Relaxed structures: Hf2ZrC3

The amount of Nb in Hf2ZrC3 was varied, by putting it in place of one Zr atom in cells of 48 and 24 atoms. In each cell the atoms and the lattice relaxed.

Hf2ZrC3 (P-3m1), relaxed in r2SCAN+SOC:
{"group": "P-3m1", "cell": {"a": 3.295, "c": 16.158}, "sites": [["C", "1a", 0, 0, 0], ["C", "1b", 0, 0, 0.5], ["C", "2d", "1/3", "2/3", 0.1653], ["C", "2d", "1/3", "2/3", 0.6698], ["Hf", "2c", 0, 0, 0.2481], ["Hf", "2d", "1/3", "2/3", 0.9173], ["Zr", "2d", "1/3", "2/3", 0.4154]]}

Hf2ZrC3 (P-3m1), relaxed in HSE06:
{"group": "P-3m1", "cell": {"a": 3.293, "c": 16.146}, "sites": [["C", "1a", 0, 0, 0], ["C", "1b", 0, 0, 0.5], ["C", "2d", "1/3", "2/3", 0.1657], ["C", "2d", "1/3", "2/3", 0.6687], ["Hf", "2c", 0, 0, 0.2488], ["Hf", "2d", "1/3", "2/3", 0.9171], ["Zr", "2d", "1/3", "2/3", 0.4158]]}

Nb substituting for Zr in Hf2ZrC3 (P-3m1), 12.5% Nb, relaxed in r2SCAN:
{"group": "P3m1", "cell": {"a": 6.58, "c": 16.128}, "sites": [["C", "1a", 0, 0, 0.1663], ["C", "1a", 0, 0, 0.6687], ["C", "1b", "1/3", "2/3", 0.0004], ["C", "1b", "1/3", "2/3", 0.4995], ["C", "1c", "2/3", "1/3", 0.3311], ["C", "1c", "2/3", "1/3", 0.8343], ["C", "3d", 0.0007, 0.5003, 0.1666], ["C", "3d", 0.1636, 0.3271, 0.3327], ["C", "3d", 0.1667, 0.3334, 0.8343], ["C", "3d", 0.3263, 0.1632, 0.4976], ["C", "3d", 0.3334, 0.1667, 0.0004], ["C", "3d", 0.5004, 0.0007, 0.6684], ["Hf", "1a", 0, 0, 0.9172], ["Hf", "1b", "1/3", "2/3", 0.2488], ["Hf", "1b", "1/3", "2/3", 0.7516], ["Hf", "1c", "2/3", "1/3", 0.0829], ["Hf", "3d", 0.1667, 0.3334, 0.0829], ["Hf", "3d", 0.3328, 0.1664, 0.2486], ["Hf", "3d", 0.3334, 0.1667, 0.7516], ["Hf", "3d", 0.5, 0, 0.9172], ["Nb", "1a", 0, 0, 0.4157], ["Zr", "1c", "2/3", "1/3", 0.5839], ["Zr", "3d", 0.0001, 0.5, 0.4154], ["Zr", "3d", 0.1664, 0.3329, 0.5842]]}

Nb substituting for Zr in Hf2ZrC3 (P-3m1), 12.5% Nb, relaxed in PBEsol:
{"group": "P3m1", "cell": {"a": 6.53, "c": 16.001}, "sites": [["C", "1a", 0, 0, 0.1664], ["C", "1a", 0, 0, 0.6685], ["C", "1b", "1/3", "2/3", 0.0003], ["C", "1b", "1/3", "2/3", 0.4995], ["C", "1c", "2/3", "1/3", 0.3313], ["C", "1c", "2/3", "1/3", 0.8342], ["C", "3d", 0.0006, 0.5003, 0.1666], ["C", "3d", 0.1636, 0.3272, 0.3329], ["C", "3d", 0.1667, 0.3334, 0.8342], ["C", "3d", 0.3265, 0.1633, 0.4977], ["C", "3d", 0.3334, 0.1667, 0.0004], ["C", "3d", 0.5003, 0.0006, 0.6682], ["Hf", "1a", 0, 0, 0.9172], ["Hf", "1b", "1/3", "2/3", 0.2492], ["Hf", "1b", "1/3", "2/3", 0.7514], ["Hf", "1c", "2/3", "1/3", 0.083], ["Hf", "3d", 0.1667, 0.3334, 0.083], ["Hf", "3d", 0.3328, 0.1664, 0.2488], ["Hf", "3d", 0.3334, 0.1667, 0.7515], ["Hf", "3d", 0.5, 0, 0.9172], ["Nb", "1a", 0, 0, 0.4157], ["Zr", "1c", "2/3", "1/3", 0.5836], ["Zr", "3d", 0.0001, 0.5, 0.4155], ["Zr", "3d", 0.1664, 0.3328, 0.584]]}

Nb substituting for Zr in Hf2ZrC3 (P-3m1), 12.5% Nb, relaxed in r2SCAN+SOC:
{"group": "P3m1", "cell": {"a": 6.576, "c": 16.117}, "sites": [["C", "1a", 0, 0, 0.1663], ["C", "1a", 0, 0, 0.6688], ["C", "1b", "1/3", "2/3", 0.0004], ["C", "1b", "1/3", "2/3", 0.4995], ["C", "1c", "2/3", "1/3", 0.3309], ["C", "1c", "2/3", "1/3", 0.8344], ["C", "3d", 0.0007, 0.5003, 0.1665], ["C", "3d", 0.1636, 0.3271, 0.3325], ["C", "3d", 0.1667, 0.3334, 0.8343], ["C", "3d", 0.3263, 0.1632, 0.4976], ["C", "3d", 0.3334, 0.1667, 0.0004], ["C", "3d", 0.5004, 0.0007, 0.6685], ["Hf", "1a", 0, 0, 0.9173], ["Hf", "1b", "1/3", "2/3", 0.2487], ["Hf", "1b", "1/3", "2/3", 0.7517], ["Hf", "1c", "2/3", "1/3", 0.0829], ["Hf", "3d", 0.1667, 0.3334, 0.0828], ["Hf", "3d", 0.3328, 0.1664, 0.2485], ["Hf", "3d", 0.3334, 0.1667, 0.7517], ["Hf", "3d", 0.5, 0, 0.9173], ["Nb", "1a", 0, 0, 0.4157], ["Zr", "1c", "2/3", "1/3", 0.5839], ["Zr", "3d", 0.0001, 0.5, 0.4153], ["Zr", "3d", 0.1664, 0.3329, 0.5842]]}

Nb substituting for Zr in Hf2ZrC3 (P-3m1), 12.5% Nb, relaxed in HSE06:
{"group": "P3m1", "cell": {"a": 6.569, "c": 16.105}, "sites": [["C", "1a", 0, 0, 0.1668], ["C", "1a", 0, 0, 0.6677], ["C", "1b", "1/3", "2/3", 0.0004], ["C", "1b", "1/3", "2/3", 0.4994], ["C", "1c", "2/3", "1/3", 0.332], ["C", "1c", "2/3", "1/3", 0.8339], ["C", "3d", 0.0008, 0.5004, 0.1671], ["C", "3d", 0.1633, 0.3266, 0.3338], ["C", "3d", 0.1667, 0.3334, 0.8338], ["C", "3d", 0.3259, 0.1629, 0.4975], ["C", "3d", 0.3334, 0.1667, 0.0005], ["C", "3d", 0.5004, 0.0008, 0.6673], ["Hf", "1a", 0, 0, 0.917], ["Hf", "1b", "1/3", "2/3", 0.2492], ["Hf", "1b", "1/3", "2/3", 0.7511], ["Hf", "1c", "2/3", "1/3", 0.0831], ["Hf", "3d", 0.1667, 0.3334, 0.083], ["Hf", "3d", 0.3328, 0.1664, 0.2491], ["Hf", "3d", 0.3334, 0.1667, 0.7511], ["Hf", "3d", 0.5, 0, 0.917], ["Nb", "1a", 0, 0, 0.4161], ["Zr", "1c", "2/3", "1/3", 0.5837], ["Zr", "3d", 0.0001, 0.5, 0.4157], ["Zr", "3d", 0.1664, 0.3329, 0.5839]]}

Nb substituting for Zr in Hf2ZrC3 (P-3m1), 25% Nb, relaxed in r2SCAN:
24
Lattice="3.283 0 0 -1.6415 2.8432 0 0 0 32.1906" pbc="T T T"
C 0 0 0.064
Hf 1.642 0.948 1.389
C 0 1.895 2.746
Hf 0 0 4.065
C 1.642 0.948 5.42
Nb 0 1.895 6.689
C 0 0 7.943
Zr 1.642 0.948 9.337
C 0 1.895 10.695
Hf 0 0 12.041
C 1.642 0.948 13.371
Hf 0 1.895 14.718
C 0 0 16.052
Hf 1.642 0.948 17.395
C 0 1.895 18.732
Hf 0 0 20.073
C 1.642 0.948 21.404
Zr 0 1.895 22.782
C 0 0 24.151
Zr 1.642 0.948 25.521
C 0 1.895 26.898
Hf 0 0 28.228
C 1.642 0.948 29.573
Hf 0 1.895 30.904

Nb substituting for Zr in Hf2ZrC3 (P-3m1), 25% Nb, relaxed in PBEsol:
24
Lattice="3.2583 0 0 -1.6291 2.8217 0 0 0 31.9383" pbc="T T T"
C 0 0 0.062
Hf 1.629 0.941 1.383
C 0 1.881 2.725
Hf 0 0 4.039
C 1.629 0.941 5.382
Nb 0 1.881 6.638
C 0 0 7.881
Zr 1.629 0.941 9.259
C 0 1.881 10.609
Hf 0 0 11.941
C 1.629 0.941 13.265
Hf 0 1.881 14.598
C 0 0 15.927
Hf 1.629 0.941 17.256
C 0 1.881 18.587
Hf 0 0 19.916
C 1.629 0.941 21.241
Zr 0 1.881 22.604
C 0 0 23.962
Zr 1.629 0.941 25.321
C 0 1.881 26.683
Hf 0 0 28.008
C 1.629 0.941 29.339
Hf 0 1.881 30.665

Nb substituting for Zr in Hf2ZrC3 (P-3m1), 25% Nb, relaxed in r2SCAN+SOC:
24
Lattice="3.281 0 0 -1.6405 2.8414 0 0 0 32.174" pbc="T T T"
C 0 0 0.064
Hf 1.641 0.947 1.389
C 0 1.894 2.743
Hf 0 0 4.061
C 1.641 0.947 5.415
Nb 0 1.894 6.684
C 0 0 7.939
Zr 1.641 0.947 9.333
C 0 1.894 10.692
Hf 0 0 12.036
C 1.641 0.947 13.366
Hf 0 1.894 14.71
C 0 0 16.044
Hf 1.641 0.947 17.385
C 0 1.894 18.721
Hf 0 0 20.061
C 1.641 0.947 21.391
Zr 0 1.894 22.769
C 0 0 24.138
Zr 1.641 0.947 25.509
C 0 1.894 26.887
Hf 0 0 28.215
C 1.641 0.947 29.559
Hf 0 1.894 30.889

Nb substituting for Zr in Hf2ZrC3 (P-3m1), 25% Nb, relaxed in HSE06:
24
Lattice="3.2774 0 0 -1.6387 2.8383 0 0 0 32.1462" pbc="T T T"
C 0 0 0.066
Hf 1.639 0.946 1.39
C 0 1.892 2.751
Hf 0 0 4.066
C 1.639 0.946 5.431
Nb 0 1.892 6.686
C 0 0 7.929
Zr 1.639 0.946 9.32
C 0 1.892 10.663
Hf 0 0 12.016
C 1.639 0.946 13.344
Hf 0 1.892 14.694
C 0 0 16.028
Hf 1.639 0.946 17.374
C 0 1.892 18.711
Hf 0 0 20.054
C 1.639 0.946 21.39
Zr 0 1.892 22.756
C 0 0 24.118
Zr 1.639 0.946 25.48
C 0 1.892 26.847
Hf 0 0 28.18
C 1.639 0.946 29.528
Hf 0 1.892 30.858
